Relaxed structures: Ir2Ni3

Films of Ir2Ni3 with (10-11) faces were cut to different thicknesses. Each has the bulk's composition, and bare surfaces. Indices refer to the conventional cell of the ordered crystal (R-3m). On the cubic axes of the simpler crystal in which Ni and Ir aren't told apart, (10-11) is of the type {733}. The in-plane lattice was held at the bulk's, and all atoms relaxed.

Ir2Ni3 (R-3m), spin-polarized, relaxed in PBEsol:
{"group": "R-3m", "cell": {"a": 2.622, "c": 30.526}, "sites": [["Ir", "6c", 0, 0, 0.401], ["Ni", "3a", 0, 0, 0], ["Ni", "6c", 0, 0, 0.1983]]}

The (10-11) surface of Ir2Ni3 (R-3m), 4.5 Å film, spin-polarized, relaxed in r2SCAN:
10
Lattice="2.6325 0 0 -1.3162 10.3794 0 0 0 17.0804" pbc="T T F"
Ir 1.316 8.227 6.706
Ni 0 4.088 7.214
Ni 0 10.226 7.406
Ni 1.316 5.989 7.843
Ir 0 1.848 8.17
Ir 0 8.017 8.91
Ni 1.316 3.877 9.238
Ni 1.316 10.019 9.674
Ni 0 5.777 9.866
Ir 1.316 1.639 10.374

The (10-11) surface of Ir2Ni3 (R-3m), 4.5 Å film, spin-polarized, relaxed in PBEsol:
10
Lattice="2.6216 0 0 -1.3108 10.2038 0 0 0 17.0804" pbc="T T F"
Ir 1.311 8.119 6.687
Ni 0 4.015 7.222
Ni 0 10.084 7.395
Ni 1.311 5.898 7.835
Ir 0 1.819 8.208
Ir 0 7.879 8.872
Ni 1.311 3.8 9.246
Ni 1.311 9.818 9.685
Ni 0 5.684 9.859
Ir 1.311 1.579 10.394

The (10-11) surface of Ir2Ni3 (R-3m), 6.8 Å film, spin-polarized, relaxed in r2SCAN:
15
Lattice="2.6325 0 0 -1.3162 10.3794 0 0 0 19.3447" pbc="T T F"
Ir 1.316 8.247 6.642
Ni 0 4.115 7.262
Ni 0 10.224 7.472
Ni 1.316 5.995 7.942
Ir 0 1.851 8.214
Ir 0 7.996 8.858
Ni 1.316 3.906 9.244
Ni 1.316 10.037 9.672
Ni 0 5.788 10.101
Ir 1.316 1.698 10.486
Ir 1.316 7.843 11.13
Ni 0 3.699 11.403
Ni 0 9.849 11.873
Ni 1.316 5.579 12.083
Ir 0 1.447 12.703

The (10-11) surface of Ir2Ni3 (R-3m), 6.8 Å film, spin-polarized, relaxed in PBEsol:
15
Lattice="2.6216 0 0 -1.3108 10.2038 0 0 0 19.3447" pbc="T T F"
Ir 1.311 8.108 6.662
Ni 0 4.042 7.23
Ni 0 10.066 7.471
Ni 1.311 5.901 7.947
Ir 0 1.833 8.221
Ir 0 7.874 8.866
Ni 1.311 3.831 9.23
Ni 1.311 9.867 9.672
Ni 0 5.699 10.115
Ir 1.311 1.656 10.479
Ir 1.311 7.697 11.124
Ni 0 3.629 11.397
Ni 0 9.668 11.874
Ni 1.311 5.488 12.114
Ir 0 1.422 12.683

The (10-11) surface of Ir2Ni3 (R-3m), 9.1 Å film, spin-polarized, relaxed in r2SCAN:
20
Lattice="2.6325 0 0 -1.3162 10.3794 0 0 0 21.609" pbc="T T F"
Ir 1.316 8.242 6.594
Ni 0 4.111 7.283
Ni 0 10.22 7.467
Ni 1.316 5.981 7.961
Ir 0 1.853 8.224
Ir 0 7.989 8.807
Ni 1.316 3.911 9.293
Ni 1.316 10.029 9.706
Ni 0 5.804 10.174
Ir 1.316 1.682 10.512
Ir 1.316 7.84 11.098
Ni 0 3.718 11.435
Ni 0 9.874 11.903
Ni 1.316 5.611 12.316
Ir 0 1.534 12.803
Ir 0 7.67 13.385
Ni 1.316 3.541 13.648
Ni 1.316 9.682 14.142
Ni 0 5.412 14.326
Ir 1.316 1.28 15.015

The (10-11) surface of Ir2Ni3 (R-3m), 9.1 Å film, spin-polarized, relaxed in PBEsol:
20
Lattice="2.6216 0 0 -1.3108 10.2038 0 0 0 21.609" pbc="T T F"
Ir 1.311 8.099 6.622
Ni 0 4.035 7.264
Ni 0 10.053 7.47
Ni 1.311 5.891 7.97
Ir 0 1.824 8.228
Ir 0 7.862 8.832
Ni 1.311 3.834 9.276
Ni 1.311 9.872 9.686
Ni 0 5.711 10.176
Ir 1.311 1.647 10.513
Ir 1.311 7.714 11.096
Ni 0 3.65 11.433
Ni 0 9.693 11.923
Ni 1.311 5.528 12.333
Ir 0 1.5 12.777
Ir 0 7.538 13.381
Ni 1.311 3.47 13.639
Ni 1.311 9.512 14.139
Ni 0 5.327 14.345
Ir 1.311 1.263 14.987
